Relaxed structures: NbN

In NbN, every Nb atom was replaced by Ti, In or Ta. Each began in the structure of NbN, and the atoms and the lattice relaxed within its symmetry.

InN (Fm-3m), relaxed in LDA (VASP):
{"group": "Fm-3m", "cell": {"a": 4.613}, "sites": [["In", "4b", 0, 0, 0.5], ["N", "4a", 0, 0, 0]]}

TaN (Fm-3m), unstable to distortion according to a learned potential, relaxed in LDA (VASP):
{"group": "Fm-3m", "cell": {"a": 4.359}, "sites": [["N", "4a", 0, 0, 0], ["Ta", "4b", 0, 0, 0.5]]}
